Relaxed structures: HfZrSe3Te

Biaxial strain was applied to a sheet of HfZrSe3Te in its plane. Positive strain is tensile. Only the atoms relaxed in the strained cells.

A sheet of HfZrSe3Te, relaxed in PBEsol (VASP):
6
Lattice="6.5168 0 0 0 3.7621 0 0 0 16.4387" pbc="T T F"
Se 4.382 0 6.545
Se 1.048 1.881 6.534
Hf 0.03 0 8.068
Zr 3.237 1.881 8.073
Se 2.165 0 9.644
Te 5.431 1.881 9.95

A sheet of HfZrSe3Te, -0.5% biaxial strain in its plane, relaxed in PBEsol (VASP):
6
Lattice="6.485 0 0 0 3.7432 0 0 0 16.4387" pbc="T T F"
Se 4.36 0 6.536
Se 1.044 1.872 6.525
Hf 0.029 0 8.067
Zr 3.221 1.872 8.074
Se 2.154 0 9.653
Te 5.405 1.872 9.958

A sheet of HfZrSe3Te, +0.5% biaxial strain in its plane, relaxed in PBEsol (VASP):
6
Lattice="6.5502 0 0 0 3.7808 0 0 0 16.4387" pbc="T T F"
Se 1.052 1.89 6.543
Se 4.405 0 6.555
Hf 0.031 0 8.068
Zr 3.254 1.89 8.072
Se 2.176 0 9.635
Te 5.458 1.89 9.941

A sheet of HfZrSe3Te, +1% biaxial strain in its plane, relaxed in PBEsol (VASP):
6
Lattice="6.5828 0 0 0 3.7996 0 0 0 16.4387" pbc="T T F"
Se 4.427 0 6.564
Se 1.056 1.9 6.552
Hf 0.032 0 8.069
Zr 3.27 1.9 8.071
Se 2.187 0 9.626
Te 5.485 1.9 9.932
